Relaxed structures: SrPtWO6

Films of SrPtWO6 with (11-20) faces were cut to different thicknesses. Each has the bulk's composition, and bare surfaces. The in-plane lattice was held at the bulk's, and all atoms relaxed.

SrPtWO6 (P312), relaxed in PBEsol:
{"group": "P312", "cell": {"a": 5.242, "c": 5.29}, "sites": [["O", "6l", 0.3802, 0.0116, 0.2971], ["Pt", "1d", "1/3", "2/3", 0.5], ["Sr", "1a", 0, 0, 0], ["W", "1f", "2/3", "1/3", 0.5]]}

The (11-20) surface of SrPtWO6 (P312), 5.2 Å film, relaxed in HSE06:
18
Lattice="5.3504 0 0 0 9.0579 0 0 0 17.6744" pbc="T T F"
O 2.249 8.887 6.379
O 1.568 6.249 6.613
O 1.578 2.567 6.801
Pt 2.866 1.442 7.356
Sr 0.112 4.483 7.465
O 4.1 6.615 7.467
W 2.542 7.418 7.459
O 3.75 0.142 8.302
O 3.603 2.957 8.533
O 1.748 7.486 9.142
O 1.601 4.671 9.373
O 1.25 2.086 10.208
W 2.808 2.889 10.215
Sr 5.239 9.012 10.21
Pt 2.484 5.971 10.319
O 3.772 7.096 10.873
O 3.782 1.72 11.062
O 3.101 4.358 11.295

The (11-20) surface of SrPtWO6 (P312), 5.2 Å film, relaxed in PBEsol:
18
Lattice="5.2902 0 0 0 9.0786 0 0 0 17.6744" pbc="T T F"
O 2.142 8.93 6.434
O 1.569 6.24 6.587
O 1.612 2.672 6.76
Sr 0.092 4.499 7.449
O 4.123 6.659 7.381
Pt 2.747 1.438 7.466
W 2.532 7.426 7.451
O 3.695 0.084 8.348
O 3.596 2.906 8.544
O 1.694 7.445 9.131
O 1.595 4.624 9.326
W 2.759 2.886 10.223
Pt 2.543 5.977 10.209
Sr 5.199 9.038 10.226
O 1.167 2.119 10.294
O 3.678 7.211 10.915
O 3.721 1.701 11.087
O 3.148 4.391 11.24

The (11-20) surface of SrPtWO6 (P312), 5.2 Å film, relaxed in r2SCAN:
18
Lattice="5.3218 0 0 0 9.0998 0 0 0 17.6744" pbc="T T F"
O 2.184 8.94 6.408
O 1.585 6.252 6.584
O 1.6 2.645 6.772
Pt 2.798 1.443 7.426
Sr 0.08 4.499 7.441
O 4.127 6.676 7.417
W 2.538 7.443 7.44
O 3.735 0.111 8.326
O 3.6 2.94 8.553
O 1.722 7.49 9.121
O 1.587 4.661 9.348
W 2.784 2.893 10.234
Pt 2.523 5.993 10.249
Sr 5.242 9.049 10.233
O 1.195 2.127 10.257
O 3.722 7.195 10.902
O 3.737 1.702 11.09
O 3.138 4.39 11.266

The (11-20) surface of SrPtWO6 (P312), 7.9 Å film, relaxed in HSE06:
27
Lattice="5.3504 0 0 0 9.0579 0 0 0 20.2952" pbc="T T F"
O 2.323 8.688 6.335
O 1.668 2.395 6.579
O 1.39 6.204 6.819
Pt 2.95 1.332 7.236
W 2.345 7.407 7.63
Sr 0.243 4.068 7.76
O 3.66 0.014 8.327
O 3.678 6.309 8.344
O 3.552 2.877 8.398
O 1.427 7.689 9.17
O 1.293 2.254 9.393
O 1.607 4.75 9.619
Sr 0 0.408 10.148
W 2.675 3.114 10.148
Pt 2.675 6.256 10.148
O 3.743 4.75 10.676
O 4.058 2.254 10.903
O 3.924 7.689 11.125
O 1.799 2.877 11.897
O 1.69 0.014 11.968
O 1.672 6.309 11.951
Sr 5.107 4.068 12.536
W 3.006 7.407 12.665
Pt 2.4 1.332 13.06
O 3.961 6.204 13.476
O 3.682 2.395 13.716
O 3.027 8.688 13.96

The (11-20) surface of SrPtWO6 (P312), 7.9 Å film, relaxed in PBEsol:
27
Lattice="5.2902 0 0 0 9.0786 0 0 0 20.2952" pbc="T T F"
O 2.213 8.726 6.365
O 1.706 2.46 6.513
O 1.387 6.217 6.871
Pt 2.878 1.311 7.279
Sr 0.246 4.075 7.727
W 2.346 7.442 7.681
O 3.749 9.021 8.244
O 3.569 2.792 8.438
O 3.686 6.29 8.364
O 1.423 7.746 9.235
O 1.236 2.317 9.339
O 1.591 4.757 9.595
Sr 0 0.46 10.148
W 2.645 3.134 10.148
Pt 2.645 6.28 10.148
O 3.699 4.757 10.701
O 4.054 2.317 10.956
O 3.867 7.746 11.06
O 1.721 2.792 11.857
O 1.604 6.29 11.931
O 1.541 9.021 12.051
Sr 5.044 4.075 12.569
W 2.944 7.442 12.614
Pt 2.413 1.311 13.016
O 3.904 6.217 13.424
O 3.584 2.46 13.783
O 3.077 8.726 13.93

The (11-20) surface of SrPtWO6 (P312), 7.9 Å film, relaxed in r2SCAN:
27
Lattice="5.3218 0 0 0 9.0998 0 0 0 20.2952" pbc="T T F"
O 2.291 8.721 6.338
O 1.667 2.423 6.578
O 1.356 6.225 6.812
Pt 2.935 1.324 7.244
W 2.313 7.431 7.637
Sr 0.23 4.095 7.74
O 3.667 6.327 8.331
O 3.641 9.09 8.344
O 3.554 2.865 8.413
O 1.384 7.73 9.177
O 1.267 2.297 9.362
O 1.583 4.778 9.623
Sr 0 0.447 10.148
W 2.661 3.14 10.148
Pt 2.661 6.294 10.148
O 3.739 4.778 10.672
O 4.055 2.297 10.933
O 3.938 7.73 11.119
O 1.768 2.865 11.882
O 1.655 6.327 11.964
O 1.681 9.09 11.952
Sr 5.092 4.095 12.555
W 3.009 7.431 12.659
Pt 2.387 1.324 13.051
O 3.966 6.225 13.484
O 3.654 2.423 13.718
O 3.031 8.721 13.957

The (11-20) surface of SrPtWO6 (P312), 10.5 Å film, relaxed in HSE06:
36
Lattice="5.3504 0 0 0 9.0579 0 0 0 22.9159" pbc="T T F"
O 2.344 8.649 6.332
O 1.67 2.377 6.711
O 1.268 6.208 6.833
Pt 2.923 1.239 7.325
W 2.317 7.349 7.619
Sr 0.052 4.091 7.743
O 3.647 6.197 8.193
O 3.716 8.979 8.337
O 3.491 2.718 8.588
O 1.462 7.686 9.195
O 1.014 2.281 9.39
O 1.511 4.725 9.542
W 2.415 3.103 10.101
Pt 2.685 6.2 10.086
Sr 5.284 0.267 10.367
O 3.663 4.607 10.653
O 3.502 1.816 11.074
O 3.771 7.559 11.054
O 1.849 6.344 11.842
O 1.58 3.03 11.862
O 1.688 0.078 12.263
Sr 0.066 4.796 12.549
Pt 2.666 1.671 12.83
W 2.935 7.632 12.815
O 3.839 0.196 13.374
O 4.337 6.81 13.525
O 3.888 3.157 13.721
O 1.859 7.247 14.328
O 1.635 4.45 14.579
O 1.704 1.668 14.723
Sr 5.298 8.62 15.173
W 3.034 2.82 15.297
Pt 2.428 5.768 15.591
O 4.082 1.679 16.083
O 3.68 6.906 16.205
O 3.007 4.12 16.584

The (11-20) surface of SrPtWO6 (P312), 10.5 Å film, relaxed in PBEsol:
36
Lattice="5.2902 0 0 0 9.0786 0 0 0 22.9159" pbc="T T F"
O 2.307 8.655 6.336
O 1.634 2.385 6.7
O 1.22 6.222 6.881
Pt 2.844 1.205 7.375
Sr 0.025 4.091 7.739
W 2.295 7.368 7.656
O 3.633 6.175 8.189
O 3.751 8.958 8.326
O 3.432 2.689 8.602
O 1.452 7.733 9.254
O 0.919 2.344 9.37
O 1.463 4.765 9.541
W 2.356 3.125 10.109
Pt 2.668 6.226 10.067
Sr 5.237 0.309 10.37
O 3.624 4.607 10.638
O 3.782 7.57 11.044
O 3.44 1.82 11.074
O 1.85 6.359 11.842
O 1.508 3.03 11.872
O 1.667 0.067 12.278
Sr 0.053 4.848 12.546
Pt 2.622 1.687 12.849
W 2.934 7.664 12.807
O 3.827 0.226 13.375
O 4.371 6.883 13.546
O 3.838 3.194 13.662
O 1.858 7.228 14.314
O 1.54 4.418 14.59
O 1.657 1.636 14.727
Sr 5.265 8.63 15.177
W 2.995 2.828 15.26
Pt 2.447 5.745 15.541
O 4.07 1.683 16.035
O 3.657 6.924 16.215
O 2.983 4.116 16.58

The (11-20) surface of SrPtWO6 (P312), 10.5 Å film, relaxed in r2SCAN:
36
Lattice="5.3218 0 0 0 9.0998 0 0 0 22.9159" pbc="T T F"
O 2.334 8.672 6.331
O 1.643 2.385 6.708
O 1.218 6.24 6.846
Pt 2.895 1.228 7.339
W 2.288 7.375 7.631
Sr 0.021 4.107 7.717
O 3.631 6.208 8.172
O 3.712 9.007 8.36
O 3.45 2.728 8.586
O 1.444 7.742 9.219
O 0.953 2.319 9.358
O 1.461 4.766 9.554
W 2.367 3.125 10.093
Pt 2.674 6.233 10.081
Sr 5.269 0.297 10.392
O 3.637 4.615 10.642
O 3.463 1.828 11.058
O 3.8 7.572 11.058
O 1.522 3.022 11.858
O 1.858 6.378 11.858
O 1.685 0.065 12.274
Sr 0.052 4.847 12.524
Pt 2.648 1.683 12.834
W 2.955 7.675 12.823
O 3.861 0.216 13.362
O 4.369 6.869 13.558
O 3.878 3.192 13.697
O 1.872 7.278 14.33
O 1.61 4.457 14.556
O 1.691 1.658 14.743
Sr 5.301 8.657 15.199
W 3.033 2.825 15.285
Pt 2.427 5.778 15.577
O 4.103 1.69 16.07
O 3.679 6.934 16.207
O 2.987 4.122 16.585
